Relaxed structures: MnRuCoSi

Films of MnRuCoSi with (110) faces were cut to different thicknesses. Each has the bulk's composition, and bare surfaces. The in-plane lattice was held at the bulk's, and all atoms relaxed.

The (110) surface of MnRuCoSi (F-43m), 4.0 Å film, spin-polarized, relaxed in PBEsol (VASP):
8
Lattice="5.7237 0 0 0 4.0473 0 0 0 15.0236" pbc="T T F"
Mn 2.93 2.024 6.386
Ru 1.349 0 6.537
Si 5.653 2.024 6.552
Co 4.376 0 6.694
Co 1.515 2.024 8.33
Si 2.791 0 8.472
Ru 4.211 2.024 8.487
Mn 0.069 0 8.638

The (110) surface of MnRuCoSi (F-43m), 6.1 Å film, spin-polarized, relaxed in PBEsol (VASP):
12
Lattice="5.7237 0 0 0 4.0473 0 0 0 17.0473" pbc="T T F"
Mn 2.888 2.024 6.375
Si 5.687 2.024 6.529
Ru 1.417 0 6.584
Co 4.344 0 6.673
Mn 0.036 0 8.524
Si 2.833 0 8.524
Co 1.428 2.024 8.524
Ru 4.237 2.024 8.524
Co 4.344 0 10.374
Ru 1.417 0 10.464
Si 5.687 2.024 10.518
Mn 2.888 2.024 10.672

The (110) surface of MnRuCoSi (F-43m), 8.1 Å film, spin-polarized, relaxed in PBEsol (VASP):
16
Lattice="5.7237 0 0 0 4.0473 0 0 0 19.0709" pbc="T T F"
Mn 2.898 2.024 6.35
Si 5.694 2.024 6.503
Ru 1.4 0 6.59
Co 4.352 0 6.677
Mn 0.015 0 8.532
Si 2.838 0 8.517
Co 1.426 2.024 8.536
Ru 4.272 2.024 8.543
Ru 1.41 0 10.528
Co 4.288 0 10.535
Mn 2.877 2.024 10.539
Si 5.699 2.024 10.554
Co 1.49 2.024 12.394
Ru 4.262 2.024 12.481
Si 2.833 0 12.568
Mn 0.036 0 12.721
